Relaxed structures from a DFT study of Ti on Si's site in Si2ON2 (Cmc21)

They can include metastable forms and reference structures, such as a clean host or a free molecule. Learned potentials proposed many of the starting structures, and made any amorphous part.

A periodic cell (N32O16Si31Ti, charge -2), relaxed in HSE06:
80
Lattice="8.8846 -5.5009 0 -8.8846 -5.5009 0 0 -5.5009 -9.712" pbc="T T T"
Si -1.276 -15.569 -9.682
Si -2.853 -12.979 -9.691
Si 2.88 -12.949 -9.706
Si -1.581 -10.193 -9.697
Si -2.854 -7.401 -9.69
Si 2.855 -7.406 -9.702
O -4.431 -12.645 -9.468
O 4.448 -12.588 -9.54
O 0.003 -9.879 -9.491
N -6.985 -11.743 -8.971
N 1.962 -11.689 -8.958
N 2.52 -8.965 -8.971
N -2.479 -14.47 -8.929
N 2.533 -14.383 -8.893
N -1.955 -11.698 -8.94
N 6.899 -11.68 -8.926
N -2.498 -8.948 -8.942
Si -1.557 -11.863 -7.28
Si 1.598 -11.863 -7.29
Si -5.986 -9.103 -7.283
Si -2.85 -9.099 -7.266
Si 2.872 -9.09 -7.297
Si 6.022 -9.114 -7.288
Si -1.567 -6.338 -7.303
Si 1.56 -6.344 -7.341
O 0.02 -12.179 -7.048
O -4.414 -9.428 -6.985
O 4.442 -9.396 -7.016
O -0.003 -6.646 -6.974
N -2.466 -13.106 -6.511
N 2.517 -13.096 -6.515
N -1.925 -10.352 -6.515
N 6.916 -10.352 -6.498
N -6.916 -10.349 -6.53
N 1.961 -10.348 -6.54
N -2.463 -7.602 -6.504
N 2.482 -7.59 -6.541
Si 1.603 -10.214 -4.862
Si -5.997 -7.472 -4.86
Si 2.883 -7.45 -4.886
Si 1.588 -4.715 -4.867
Si -1.549 -10.207 -4.839
Si -2.846 -7.463 -4.841
Si 6.037 -7.448 -4.846
Si -1.569 -4.704 -4.845
O 0.028 -9.893 -4.621
O -4.424 -7.16 -4.604
O 4.459 -7.122 -4.639
O 0.011 -4.394 -4.621
N -1.939 -11.708 -4.082
N 1.95 -11.745 -4.146
N -6.377 -8.977 -4.098
N -2.454 -8.96 -4.078
N 2.535 -8.958 -4.141
N 6.413 -8.951 -4.079
N -1.962 -6.2 -4.079
N 1.972 -6.215 -4.102
Si 2.861 -9.122 -2.453
Si -7.296 -6.378 -2.462
Si -2.822 -9.136 -2.392
Si -1.583 -6.357 -2.408
Si 1.587 -6.359 -2.43
Si 7.331 -6.35 -2.395
Si -2.865 -3.594 -2.408
Si 2.902 -3.61 -2.423
O 0.017 -12.244 -2.232
O -4.412 -9.451 -2.21
O 4.445 -9.408 -2.203
O 0.003 -6.603 -2.237
N 1.92 -10.363 -1.833
N -6.359 -7.604 -1.686
N -2.512 -7.594 -1.669
N 2.49 -7.61 -1.68
N 6.416 -7.606 -1.652
N -1.967 -4.851 -1.651
N 1.974 -4.853 -1.672
N -1.916 -10.37 -1.643
O -0.169 -8.793 -0.428
Ti 1.16 -9.945 -0.093
Si 1.588 -4.69 -0.002

A periodic cell (N32O16Si31Ti, charge -3, net moment 1 μB), relaxed in HSE06:
80
Lattice="8.8846 -5.5009 0 -8.8846 -5.5009 0 0 -5.5009 -9.712" pbc="T T T"
Si 2.876 -12.934 -9.695
Ti 1.116 -15.616 -9.553
O -4.438 -12.63 -9.55
O 4.449 -12.547 -9.539
O -0.01 -9.863 -9.512
N -2.483 -14.452 -8.985
N -1.958 -11.685 -8.994
N 1.932 -11.681 -8.963
N 6.977 -11.674 -9.029
N 2.537 -8.982 -8.985
N -2.503 -8.917 -9.005
N 2.506 -14.355 -8.89
N 1.914 -6.325 -8.93
O 0.066 -5.116 -7.912
Si -1.281 -6.183 -7.388
Si -1.586 -11.817 -7.318
Si 1.58 -11.833 -7.287
Si -5.986 -9.087 -7.274
Si 6.011 -9.104 -7.323
Si -2.833 -8.988 -7.313
Si 2.852 -9.033 -7.29
Si 1.374 -6.259 -7.323
O -0.01 -12.138 -7.074
O 4.43 -9.378 -7.065
O -4.393 -9.342 -7.039
O 0.002 -7.032 -6.716
N -2.506 -13.067 -6.57
N -1.934 -10.293 -6.583
N -2.475 -7.479 -6.616
N 2.491 -7.544 -6.552
N 2.482 -13.07 -6.513
N -6.775 -10.371 -6.454
N 1.949 -10.317 -6.542
N 6.853 -10.335 -6.499
Si -2.856 -7.39 -4.963
Si -1.579 -10.159 -4.906
Si 1.577 -10.166 -4.865
Si -6.02 -7.418 -4.861
Si 2.854 -7.419 -4.909
Si 6.003 -7.428 -4.901
Si -1.583 -4.678 -4.883
Si 1.602 -4.69 -4.865
O 0.006 -4.387 -4.659
O -0.007 -9.87 -4.638
O -4.438 -7.107 -4.645
O 4.439 -7.114 -4.63
N -1.964 -11.678 -4.171
N -2.503 -8.908 -4.17
N 1.934 -11.69 -4.133
N -6.425 -8.913 -4.093
N 2.491 -8.916 -4.125
N 6.401 -8.92 -4.116
N -1.968 -6.174 -4.109
N 1.968 -6.184 -4.079
Si -2.896 -9.08 -2.498
Si -1.587 -6.333 -2.454
Si 7.271 -6.326 -2.485
Si -2.901 -3.573 -2.454
Si 2.808 -9.108 -2.431
Si -7.339 -6.295 -2.443
Si 1.581 -6.338 -2.426
Si 2.828 -3.552 -2.433
O -0.041 -12.178 -2.273
O 4.414 -9.396 -2.228
O -4.477 -9.344 -2.248
O -0.008 -6.624 -2.203
N -2.072 -10.358 -1.765
N 1.856 -10.304 -1.78
N -6.436 -7.567 -1.683
N -2.478 -7.593 -1.703
N 2.474 -7.579 -1.661
N 6.37 -7.577 -1.712
N -1.976 -4.824 -1.698
N 1.944 -4.824 -1.677
Si -1.41 -10.138 -0.111
Si -2.869 -7.462 -0.026
Si -1.593 -4.666 -0.028
Si 1.578 -4.678 -0.003
Si -2.856 -1.874 -0.024
Si 2.845 -1.927 0.001

A periodic cell (N32O16Si31Ti, charge +1, net moment 1 μB), relaxed in HSE06:
80
Lattice="8.8846 -5.5009 0 -8.8846 -5.5009 0 0 -5.5009 -9.712" pbc="T T T"
O -4.492 -12.621 -9.479
O 4.489 -12.504 -9.534
O -0.008 -9.876 -9.459
O -0.225 -15.123 -9.351
N 1.95 -11.697 -8.962
N 2.484 -8.962 -8.972
N -2.51 -8.946 -8.952
N -2.584 -14.407 -8.94
N 2.652 -14.37 -8.912
N -6.978 -11.738 -8.947
N -1.968 -11.696 -8.946
N 6.944 -11.697 -8.948
Si 1.581 -11.852 -7.288
Si -1.557 -11.831 -7.27
Si -2.845 -9.084 -7.267
Si 2.835 -9.094 -7.299
Si -1.56 -6.332 -7.27
Si 1.583 -6.337 -7.272
Si -5.951 -9.073 -7.245
Si 5.984 -9.081 -7.188
O 0.005 -12.191 -7.066
O 4.424 -9.431 -7.094
O -4.397 -9.429 -6.959
O 0.006 -6.632 -7.014
N -2.498 -13.068 -6.52
N 2.521 -13.07 -6.522
N -6.915 -10.322 -6.541
N -1.9 -10.318 -6.527
N 1.932 -10.335 -6.538
N 6.94 -10.318 -6.522
N -2.486 -7.568 -6.526
N 2.508 -7.583 -6.538
Si 1.582 -10.181 -4.861
Si -6.003 -7.434 -4.856
Si -2.868 -7.418 -4.855
Si 2.886 -7.429 -4.87
Si 1.591 -4.682 -4.864
Si -1.546 -10.167 -4.849
Si 6.025 -7.412 -4.837
Si -1.548 -4.671 -4.845
O 0.018 -9.836 -4.59
O -4.435 -7.101 -4.596
O 4.455 -7.093 -4.617
O 0.02 -4.354 -4.624
N -1.929 -11.678 -4.099
N 1.926 -11.711 -4.137
N -6.373 -8.947 -4.107
N -2.486 -8.929 -4.103
N 2.538 -8.943 -4.135
N 6.407 -8.929 -4.102
N -1.939 -6.179 -4.104
N 1.952 -6.197 -4.112
Si 2.905 -9.082 -2.468
Si -7.315 -6.349 -2.471
Si -2.897 -9.079 -2.449
Si 1.576 -6.356 -2.441
Si -1.556 -6.341 -2.438
Si 7.312 -6.338 -2.431
Si -2.85 -3.594 -2.432
Si 2.852 -3.601 -2.435
O -0.001 -12.108 -2.161
O -4.457 -9.396 -2.171
O 4.466 -9.403 -2.186
O 0.005 -6.689 -2.193
N 1.963 -10.331 -1.782
N -2.005 -10.338 -1.671
N -6.421 -7.593 -1.69
N -2.506 -7.574 -1.68
N 2.495 -7.599 -1.668
N 6.43 -7.598 -1.675
N -1.942 -4.844 -1.671
N 1.935 -4.848 -1.68
Si 2.929 -7.383 -0.009
Si -2.933 -7.336 -0.049
Si -1.573 -4.676 -0.004
Si 1.56 -4.7 -0.009
Si 7.227 -4.718 -0.02
Ti -7.376 -4.579 -0.008
Si 2.813 -1.955 -0.019
Si -2.854 -1.942 -0.015

A periodic cell (N32O16Si31Ti, charge +2), relaxed in HSE06:
80
Lattice="8.8846 -5.5009 0 -8.8846 -5.5009 0 0 -5.5009 -9.712" pbc="T T T"
O 4.413 -12.474 -9.662
Si 7.176 -10.129 -9.696
Si 2.9 -7.305 -9.71
Si 1.498 -10.062 -9.62
O -0.055 -9.736 -9.623
O -4.441 -12.474 -9.5
O -0.179 -15.199 -9.315
N -2.643 -14.399 -8.969
N -1.919 -11.655 -8.972
N 6.857 -11.642 -8.959
N -2.567 -8.898 -8.956
N 1.936 -11.593 -8.928
N -6.747 -11.352 -8.864
N 2.413 -8.784 -8.917
N -6.053 -10.031 -8.785
Si 1.613 -11.914 -7.269
Si -1.526 -11.82 -7.298
Si -2.812 -9.071 -7.254
Si 2.841 -9.071 -7.253
Si 5.977 -9.032 -7.275
Si -1.607 -6.288 -7.303
Si -5.895 -9.336 -7.166
O -0.024 -6.65 -7.2
Si 1.535 -6.307 -7.225
O 0.036 -12.233 -7.088
O 4.409 -9.368 -7.018
O -4.331 -9.468 -6.824
N -1.812 -10.286 -6.556
N -6.356 -7.731 -6.619
N -2.511 -13.02 -6.546
N 1.968 -10.382 -6.543
N 6.933 -10.278 -6.543
N 2.437 -7.577 -6.509
N -2.482 -7.543 -6.534
N 1.947 -4.906 -6.361
Si -1.509 -10.156 -4.866
Si 1.602 -10.239 -4.873
Si -6.012 -7.548 -4.906
Si -2.875 -7.426 -4.871
Si 2.877 -7.438 -4.861
Si 6.004 -7.367 -4.874
Si -1.617 -4.645 -4.861
Si 1.517 -4.736 -4.739
O 0.059 -9.864 -4.567
O -4.463 -7.202 -4.629
O 4.425 -7.037 -4.617
O -0.041 -4.391 -4.527
N 1.928 -11.804 -4.199
N 2.56 -8.977 -4.156
N -1.942 -11.648 -4.113
N -2.431 -8.91 -4.111
N 6.364 -8.885 -4.125
N -2.023 -6.145 -4.108
N -6.408 -9.014 -4.018
N 1.893 -6.274 -4.026
Si 2.91 -9.158 -2.512
Si -2.811 -9.063 -2.451
Si -7.327 -6.451 -2.528
Si -2.868 -3.518 -2.458
Si 1.435 -6.479 -2.428
Si -1.688 -6.279 -2.441
Si 7.332 -6.308 -2.449
Si 2.959 -3.642 -2.38
O 0 -12.215 -2.216
O -4.372 -9.446 -2.171
O 4.449 -9.292 -2.163
O -0.108 -6.559 -2.125
N 1.965 -10.423 -1.887
N -1.893 -10.294 -1.679
N -2.53 -7.553 -1.678
N 6.406 -7.535 -1.687
N -2.033 -4.788 -1.681
N -6.433 -7.654 -1.636
N 2.276 -7.765 -1.542
N 2.24 -5.103 -1.483
Si 2.97 -6.596 -0.449
Ti 1.446 -9.696 -0.264
Si -2.885 -7.374 -0.007
Si -1.644 -4.635 -0.024
Si -2.873 -1.893 -0.034

A periodic cell (N32O16Si31Ti, charge -4, net moment 2 μB), relaxed in HSE06:
80
Lattice="8.8846 -5.5009 0 -8.8846 -5.5009 0 0 -5.5009 -9.712" pbc="T T T"
Si 2.887 -12.962 -9.701
Si 2.845 -7.425 -9.699
Ti 1.088 -15.665 -9.629
O -4.435 -12.627 -9.559
O 4.454 -12.508 -9.568
O -0.009 -9.869 -9.508
N -2.529 -14.471 -8.981
N -1.96 -11.688 -8.989
N 1.936 -11.695 -8.971
N 6.963 -11.666 -8.999
N 2.544 -8.994 -8.989
N -2.511 -8.914 -8.998
N 2.606 -14.383 -8.91
N 1.924 -6.341 -8.904
O 0.05 -5.112 -7.859
Si -1.27 -6.175 -7.378
Si -1.58 -11.825 -7.316
Si 1.585 -11.843 -7.296
Si -5.967 -9.092 -7.296
Si 5.995 -9.112 -7.324
Si -2.829 -8.989 -7.303
Si 2.841 -9.029 -7.29
Si 1.351 -6.246 -7.321
O -0.005 -12.142 -7.067
O -4.378 -9.353 -6.993
O 4.415 -9.373 -7.035
O 0 -7.046 -6.681
N -2.505 -13.072 -6.569
N -1.919 -10.296 -6.582
N 1.94 -10.319 -6.551
N -2.471 -7.484 -6.605
N 2.486 -7.539 -6.556
N 2.492 -13.074 -6.522
N -6.764 -10.368 -6.456
N 6.826 -10.342 -6.484
Si -2.85 -7.393 -4.958
Si -1.57 -10.16 -4.903
Si 1.591 -10.17 -4.867
Si -6.017 -7.423 -4.871
Si 2.857 -7.409 -4.923
Si 6.005 -7.425 -4.902
Si -1.587 -4.676 -4.881
Si 1.604 -4.683 -4.876
O 0.005 -4.386 -4.662
O 0.003 -9.872 -4.636
O -4.433 -7.117 -4.642
O 4.442 -7.098 -4.639
N -1.971 -11.673 -4.172
N -2.491 -8.906 -4.165
N 1.951 -11.693 -4.149
N -6.427 -8.911 -4.092
N 2.512 -8.908 -4.149
N 6.405 -8.914 -4.108
N -1.97 -6.171 -4.1
N 1.968 -6.177 -4.086
Si -2.886 -9.084 -2.493
Si 2.817 -9.088 -2.451
Si 7.284 -6.327 -2.484
O -0.035 -12.238 -2.37
Si -7.344 -6.29 -2.448
Si -1.584 -6.334 -2.446
Si 1.593 -6.332 -2.431
Si -2.894 -3.566 -2.444
Si 2.83 -3.539 -2.432
O -4.473 -9.337 -2.254
O 4.421 -9.395 -2.233
O 0 -6.606 -2.213
N 1.844 -10.279 -1.856
N -2.058 -10.36 -1.772
N -6.428 -7.555 -1.677
N -2.477 -7.593 -1.701
N 2.51 -7.558 -1.687
N 6.384 -7.577 -1.701
N -1.973 -4.824 -1.69
N 1.943 -4.814 -1.681
Si -1.354 -10.129 -0.111
Si -2.866 -7.478 -0.017
Si -1.597 -4.665 -0.017
Si 1.582 -4.69 -0.002
Si -2.854 -1.854 -0.01

A periodic cell (N32O16Si31Ti, charge +1, net moment 1 μB), relaxed in HSE06:
80
Lattice="8.8846 -5.5009 0 -8.8846 -5.5009 0 0 -5.5009 -9.712" pbc="T T T"
Si -1.583 -10.182 -9.705
Si 7.16 -10.153 -9.688
Si -2.864 -7.468 -9.699
O 4.415 -12.73 -9.451
O -4.428 -12.476 -9.504
O -0.019 -9.801 -9.491
O -0.202 -15.223 -9.308
N -2.662 -14.426 -8.958
N -1.908 -11.699 -8.956
N 1.959 -11.599 -8.98
N 2.433 -8.782 -8.964
N 6.835 -11.67 -8.949
N -6.725 -11.365 -8.874
N -2.503 -8.955 -8.923
N -5.983 -10.065 -8.791
Si 1.596 -11.866 -7.307
Si -1.531 -11.849 -7.283
Si 5.962 -9.057 -7.267
Si 2.83 -9.04 -7.294
Si -1.602 -6.304 -7.298
Si -5.894 -9.299 -7.202
Si -2.799 -9.095 -7.234
O -0.013 -6.628 -7.213
Si 1.547 -6.276 -7.247
O 0.037 -12.228 -7.08
O 4.39 -9.364 -7.012
O -4.335 -9.42 -6.814
N 2.542 -13.172 -6.662
N 1.934 -10.336 -6.58
N -2.495 -13.058 -6.526
N -1.847 -10.332 -6.524
N 6.907 -10.306 -6.527
N -2.437 -7.574 -6.514
N 2.448 -7.543 -6.535
N 1.93 -4.854 -6.401
Si 1.584 -10.19 -4.903
Si -6.003 -7.474 -4.946
Si -2.863 -7.428 -4.86
Si 2.872 -7.394 -4.88
Si 6.008 -7.396 -4.857
Si -1.535 -10.173 -4.841
Si -1.607 -4.662 -4.85
Si 1.532 -4.68 -4.768
O -4.446 -7.128 -4.671
O 0.033 -9.844 -4.584
O 4.434 -7.047 -4.634
O -0.037 -4.365 -4.557
N 1.929 -11.74 -4.218
N 2.549 -8.937 -4.195
N -1.95 -11.671 -4.089
N -6.405 -8.926 -4.09
N -2.471 -8.928 -4.099
N 6.37 -8.909 -4.102
N -1.981 -6.167 -4.09
N 1.929 -6.204 -4.054
Si 2.905 -9.113 -2.549
Si -7.337 -6.357 -2.535
Si -2.869 -9.072 -2.437
Si -1.608 -6.319 -2.423
Si 1.52 -6.321 -2.411
Si 7.303 -6.327 -2.42
Si -2.863 -3.568 -2.432
Si 2.877 -3.548 -2.425
O -0.01 -12.176 -2.217
O -4.445 -9.38 -2.187
O 4.446 -9.369 -2.197
O -0.034 -6.635 -2.146
N 1.913 -10.321 -1.904
N -1.968 -10.321 -1.664
N 2.397 -7.656 -1.656
N -2.5 -7.573 -1.667
N 6.385 -7.572 -1.654
N -6.404 -7.529 -1.676
N -1.974 -4.817 -1.661
N 1.967 -4.817 -1.664
Ti 1.463 -9.664 -0.205
Si 2.871 -7.269 -0.065
Si -2.88 -7.399 -0.002
Si -5.977 -7.29 -0.026
Si 1.548 -4.569 -0.013

A periodic cell (N32O16Si31Ti, charge -2, net moment 2 μB), relaxed in HSE06:
80
Lattice="8.8846 -5.5009 0 -8.8846 -5.5009 0 0 -5.5009 -9.712" pbc="T T T"
Si -2.908 -12.966 -9.709
Si 2.952 -12.94 -9.695
Si -1.575 -10.199 -9.705
Si 1.596 -10.214 -9.701
Si 2.822 -7.422 -9.698
O 4.511 -12.489 -9.56
O -4.47 -12.598 -9.499
O 0.008 -9.909 -9.471
N -1.976 -11.706 -8.955
N 6.988 -11.659 -8.954
N 2.533 -8.989 -8.96
N 6.248 -8.99 -8.954
N -2.481 -8.93 -8.953
N 1.983 -11.712 -8.949
N -6.172 -8.889 -8.896
N 1.882 -6.282 -8.947
Si -1.555 -11.864 -7.297
Si 1.599 -11.881 -7.285
Si -5.93 -9.105 -7.275
Si -2.824 -9.086 -7.272
Si 2.853 -9.103 -7.279
Si 5.973 -9.107 -7.287
Si -1.535 -6.313 -7.297
Si 1.586 -6.339 -7.324
O 0.015 -12.208 -7.07
O 4.417 -9.42 -6.952
O -4.366 -9.427 -6.916
O 0.014 -6.616 -6.939
N -2.491 -13.094 -6.535
N 2.521 -13.107 -6.51
N -6.87 -10.351 -6.52
N 1.936 -10.36 -6.532
N -1.884 -10.339 -6.541
N 6.921 -10.327 -6.521
N -2.453 -7.574 -6.53
N 2.477 -7.603 -6.523
Si -1.541 -10.198 -4.859
Si -6.005 -7.471 -4.853
Si 2.881 -7.458 -4.873
Si -2.851 -7.445 -4.864
Si 6.029 -7.443 -4.864
Si -1.559 -4.694 -4.86
Si 1.602 -4.72 -4.867
Si 1.602 -10.22 -4.847
O 0.027 -9.884 -4.604
O -4.426 -7.151 -4.614
O 4.457 -7.124 -4.631
O 0.021 -4.4 -4.638
N -1.947 -11.698 -4.113
N 1.946 -11.749 -4.139
N -6.385 -8.976 -4.093
N 2.537 -8.963 -4.131
N -2.463 -8.95 -4.111
N 6.427 -8.942 -4.095
N -1.957 -6.192 -4.093
N 1.972 -6.22 -4.09
Si -2.863 -9.118 -2.436
Si 2.873 -9.133 -2.442
Si -7.298 -6.36 -2.442
Si -1.578 -6.363 -2.42
Si 1.589 -6.378 -2.418
Si 7.331 -6.346 -2.433
Si -2.847 -3.591 -2.422
Si 2.868 -3.612 -2.42
O 0.006 -12.226 -2.274
O -4.44 -9.438 -2.227
O 4.468 -9.394 -2.212
O 0.001 -6.653 -2.226
N 1.955 -10.369 -1.824
N -1.978 -10.37 -1.686
N -6.402 -7.623 -1.675
N -2.525 -7.594 -1.683
N 2.501 -7.618 -1.658
N 6.443 -7.604 -1.668
N 1.96 -4.867 -1.664
N -1.946 -4.85 -1.665
O -0.303 -8.891 -0.211
Si -1.456 -10.059 -0.025
Ti 1.204 -9.93 -0.019
Si -2.812 -1.886 0

A periodic cell (N32O16Si31Ti, charge +2), relaxed in DD-RSH-CAM:
80
Lattice="8.8846 -5.5009 0 -8.8846 -5.5009 0 0 -5.5009 -9.712" pbc="T T T"
Si 7.154 -10.135 -9.695
Si 2.892 -7.325 -9.706
Si 1.503 -10.079 -9.611
O -0.052 -9.813 -9.628
O -4.451 -12.534 -9.531
O -0.196 -15.24 -9.387
N -2.618 -14.39 -8.953
N -1.959 -11.646 -8.958
N 1.981 -11.589 -8.917
N 6.832 -11.636 -8.942
N -2.534 -8.887 -8.947
N 2.388 -8.786 -8.904
N -6.735 -11.369 -8.84
N -6.064 -10.046 -8.758
Si 1.618 -11.905 -7.27
Si -1.531 -11.811 -7.297
Si -2.802 -9.059 -7.252
Si 5.977 -9.022 -7.27
Si -1.614 -6.275 -7.295
Si -5.894 -9.337 -7.155
Si 2.836 -9.067 -7.249
O -0.028 -6.571 -7.199
Si 1.534 -6.304 -7.205
O 0.038 -12.162 -7.128
O 4.406 -9.299 -7.045
O -4.331 -9.405 -6.874
N -6.395 -7.744 -6.607
N -2.474 -13.03 -6.531
N 2 -10.39 -6.528
N -1.848 -10.294 -6.542
N 6.892 -10.284 -6.525
N 2.398 -7.593 -6.492
N -2.449 -7.548 -6.519
N 1.991 -4.924 -6.338
Si -1.519 -10.165 -4.861
Si 1.604 -10.248 -4.869
Si -6.021 -7.556 -4.904
Si -2.876 -7.437 -4.867
Si 2.874 -7.448 -4.857
Si 6.013 -7.379 -4.871
Si -1.622 -4.659 -4.856
O -4.464 -7.271 -4.668
O 4.429 -7.107 -4.659
Si 1.521 -4.747 -4.734
O 0.054 -9.931 -4.604
O -0.042 -4.463 -4.573
N 1.96 -11.799 -4.185
N -1.973 -11.642 -4.1
N 2.521 -8.97 -4.142
N -2.408 -8.905 -4.096
N 6.407 -8.878 -4.11
N -2.06 -6.143 -4.093
N -6.447 -9.004 -4.002
N 1.931 -6.266 -4.011
Si 2.917 -9.137 -2.512
Si -7.317 -6.431 -2.526
Si -2.851 -3.51 -2.452
Si -2.823 -9.054 -2.447
Si 1.442 -6.47 -2.426
Si -1.687 -6.276 -2.436
Si 7.326 -6.295 -2.447
Si 2.941 -3.631 -2.375
O 0.006 -12.116 -2.245
O -4.391 -9.372 -2.199
O 4.459 -9.211 -2.211
O -0.1 -6.501 -2.174
N 2.029 -10.427 -1.874
N -1.964 -10.309 -1.666
N -2.495 -7.559 -1.663
N 6.463 -7.549 -1.673
N -2.059 -4.798 -1.667
N -6.472 -7.657 -1.625
N 2.27 -7.755 -1.543
N 2.246 -5.104 -1.471
Si 2.981 -6.604 -0.453
Ti 1.451 -9.756 -0.254
Si -2.887 -7.38 -0.003
O 4.433 -6.981 -0.017
Si -1.646 -4.642 -0.019
Si -2.858 -1.893 -0.037

A periodic cell (N32O16Si31Ti, charge +1, net moment 1 μB), relaxed in DD-RSH-CAM:
80
Lattice="8.8846 -5.5009 0 -8.8846 -5.5009 0 0 -5.5009 -9.712" pbc="T T T"
Si -1.586 -10.185 -9.703
Si 7.146 -10.155 -9.686
Si -2.853 -7.468 -9.699
O 4.422 -12.781 -9.507
O -4.439 -12.538 -9.538
O -0.013 -9.876 -9.519
O -0.209 -15.271 -9.372
N 1.998 -11.605 -8.969
N 2.409 -8.793 -8.951
N -2.63 -14.41 -8.942
N -1.95 -11.684 -8.942
N 6.803 -11.66 -8.932
N -2.459 -8.937 -8.911
N -6.714 -11.395 -8.844
N -5.989 -10.1 -8.76
Si 1.605 -11.867 -7.306
Si -1.535 -11.835 -7.282
Si 2.826 -9.04 -7.288
Si 5.965 -9.04 -7.262
Si -1.612 -6.287 -7.29
Si -5.889 -9.309 -7.191
Si -2.786 -9.08 -7.233
O -0.023 -6.554 -7.213
Si 1.541 -6.282 -7.225
O 0.038 -12.164 -7.121
O 4.391 -9.294 -7.039
O -4.329 -9.366 -6.865
N 2.505 -13.194 -6.647
N 1.971 -10.351 -6.566
N -2.462 -13.059 -6.513
N -1.875 -10.333 -6.512
N 6.871 -10.306 -6.511
N -2.412 -7.572 -6.501
N 2.405 -7.565 -6.514
N 1.97 -4.877 -6.379
Si 1.588 -10.205 -4.899
Si -6.013 -7.487 -4.94
Si -2.866 -7.434 -4.857
Si 2.867 -7.407 -4.874
Si 6.013 -7.4 -4.855
Si -1.541 -10.177 -4.838
Si -1.614 -4.67 -4.844
Si 1.534 -4.693 -4.764
O -4.451 -7.198 -4.702
O 4.435 -7.113 -4.673
O 0.032 -9.91 -4.618
O -0.038 -4.435 -4.596
N 1.96 -11.737 -4.199
N 2.511 -8.933 -4.182
N -1.984 -11.658 -4.077
N -6.444 -8.921 -4.074
N -2.443 -8.918 -4.086
N 6.411 -8.896 -4.088
N -2.022 -6.159 -4.076
N 1.96 -6.198 -4.043
Si 2.908 -9.094 -2.549
Si -7.329 -6.339 -2.526
Si -2.874 -9.056 -2.434
Si -1.614 -6.306 -2.421
Si 1.523 -6.311 -2.413
Si 7.297 -6.306 -2.418
Si -2.85 -3.551 -2.428
Si 2.865 -3.539 -2.419
O -0.01 -12.084 -2.248
O -4.452 -9.303 -2.221
O 4.455 -9.284 -2.241
O -0.035 -6.565 -2.189
N 1.975 -10.327 -1.883
N -2.024 -10.325 -1.651
N -2.47 -7.574 -1.654
N 2.387 -7.643 -1.663
N -6.448 -7.539 -1.659
N 1.993 -4.823 -1.651
N 6.431 -7.573 -1.642
N -2.005 -4.819 -1.648
Ti 1.478 -9.718 -0.187
Si 2.882 -7.266 -0.086
Si -2.882 -7.4 0.001
Si 1.554 -4.59 -0.008
Si 2.898 -1.814 -0.019

A periodic cell (N32O16Si31Ti), relaxed in DD-RSH-CAM:
80
Lattice="8.8846 -5.5009 0 -8.8846 -5.5009 0 0 -5.5009 -9.712" pbc="T T T"
Si -1.576 -10.193 -9.703
Si 1.578 -10.201 -9.71
Si 7.176 -10.159 -9.693
O 4.487 -12.582 -9.572
O -4.481 -12.603 -9.544
O 0.002 -9.934 -9.496
O -0.181 -15.261 -9.446
N 2.488 -8.96 -8.951
N -2.622 -14.427 -8.94
N 2.617 -14.358 -8.893
N -6.938 -11.754 -8.923
N -1.995 -11.684 -8.939
N 1.989 -11.685 -8.946
N 6.902 -11.676 -8.931
N -2.462 -8.928 -8.936
Si -1.568 -11.831 -7.282
Si 1.58 -11.84 -7.285
Si -2.83 -9.07 -7.264
Si 2.847 -9.082 -7.275
Si 5.973 -9.062 -7.26
Si -1.576 -6.303 -7.273
Si 1.575 -6.33 -7.266
Si -5.954 -9.062 -7.242
O 0.005 -12.124 -7.097
O -4.392 -9.348 -6.992
O 4.411 -9.336 -6.999
O -0.003 -6.552 -7.04
N -2.468 -13.073 -6.512
N 2.483 -13.077 -6.506
N -6.876 -10.331 -6.523
N -1.934 -10.328 -6.514
N 1.955 -10.339 -6.526
N 6.883 -10.317 -6.515
N -2.442 -7.573 -6.507
N 2.449 -7.59 -6.512
Si 1.584 -10.193 -4.86
Si -6.009 -7.448 -4.854
Si 2.879 -7.438 -4.865
Si -1.574 -4.681 -4.859
Si 1.582 -4.696 -4.862
Si -1.557 -10.182 -4.846
Si -2.858 -7.432 -4.849
Si 6.029 -7.427 -4.848
O 0.006 -4.436 -4.673
O 0.015 -9.916 -4.623
O -4.435 -7.183 -4.638
O 4.452 -7.164 -4.65
N -1.974 -11.67 -4.083
N 1.97 -11.705 -4.123
N -6.427 -8.94 -4.093
N -2.447 -8.924 -4.086
N 2.493 -8.935 -4.117
N 6.45 -8.916 -4.085
N -1.987 -6.168 -4.083
N 1.987 -6.189 -4.091
Si 2.907 -9.07 -2.466
Si -7.304 -6.347 -2.467
Si -2.883 -9.068 -2.433
Si -1.579 -6.33 -2.423
Si 1.574 -6.343 -2.431
Si 7.308 -6.31 -2.42
Si -2.829 -3.568 -2.426
Si 2.85 -3.59 -2.433
O 0.003 -12.044 -2.218
O -4.457 -9.329 -2.238
O 4.477 -9.31 -2.233
O -0.003 -6.606 -2.232
N 2.029 -10.354 -1.779
N -2.039 -10.339 -1.653
N -6.457 -7.609 -1.669
N -2.474 -7.581 -1.655
N 2.455 -7.605 -1.654
N 6.472 -7.593 -1.652
N 1.978 -4.853 -1.661
N -1.97 -4.837 -1.653
Si -2.913 -7.417 0
Si 2.922 -7.397 -0.003
Ti -7.355 -4.615 -0.011
Si 2.846 -1.961 -0.009
Si -2.837 -1.932 0
